Relaxed structures: GdFe2

In GdFe2, one Fe atom in 16 was replaced by Al or Mn. All runs used one cell of 24 atoms, in which the atoms and the lattice relaxed.

GdFe2 (Fd-3m), spin-polarized, relaxed in r2SCAN:
{"group": "Fd-3m", "origin": 2, "cell": {"a": 7.342}, "sites": [["Fe", "16c", 0, 0, 0], ["Gd", "8b", 0.125, 0.125, 0.625]]}

Al substituting for Fe in GdFe2 (Fd-3m), 1 in 16, spin-polarized, relaxed in PBEsol:
{"group": "R-3m", "cell": {"a": 10.13, "c": 12.412}, "sites": [["Al", "3a", 0, 0, 0], ["Fe", "9e", 0, 0.5, 0], ["Fe", "18g", 0, 0.2511, 0.5], ["Fe", "18h", 0.0849, 0.1699, 0.1694], ["Gd", "6c", 0, 0, 0.3771], ["Gd", "18h", 0.0045, 0.5023, 0.3752]]}

Al substituting for Fe in GdFe2 (Fd-3m), 1 in 16, spin-polarized, relaxed in r2SCAN:
{"group": "R-3m", "cell": {"a": 10.463, "c": 12.789}, "sites": [["Al", "3a", 0, 0, 0], ["Fe", "9e", 0, 0.5, 0], ["Fe", "18g", 0, 0.2511, 0.5], ["Fe", "18h", 0.0861, 0.1723, 0.171], ["Gd", "6c", 0, 0, 0.3764], ["Gd", "18h", 0.0033, 0.5017, 0.3747]]}

Mn substituting for Fe in GdFe2 (Fd-3m), 1 in 16, spin-polarized, relaxed in PBEsol:
{"group": "R-3m", "cell": {"a": 10.061, "c": 12.341}, "sites": [["Fe", "9e", 0, 0.5, 0], ["Fe", "18g", 0, 0.2501, 0.5], ["Fe", "18h", 0.0833, 0.1667, 0.1661], ["Gd", "6c", 0, 0, 0.3751], ["Gd", "18h", 0.0011, 0.5005, 0.3752], ["Mn", "3a", 0, 0, 0]]}

Mn substituting for Fe in GdFe2 (Fd-3m), 1 in 16, spin-polarized, relaxed in r2SCAN:
{"group": "R-3m", "cell": {"a": 10.345, "c": 12.882}, "sites": [["Fe", "9e", 0, 0.5, 0], ["Fe", "18g", 0, 0.2497, 0.5], ["Fe", "18h", 0.0838, 0.1676, 0.1713], ["Gd", "6c", 0, 0, 0.3763], ["Gd", "18h", 0.0006, 0.5003, 0.6246], ["Mn", "3a", 0, 0, 0]]}
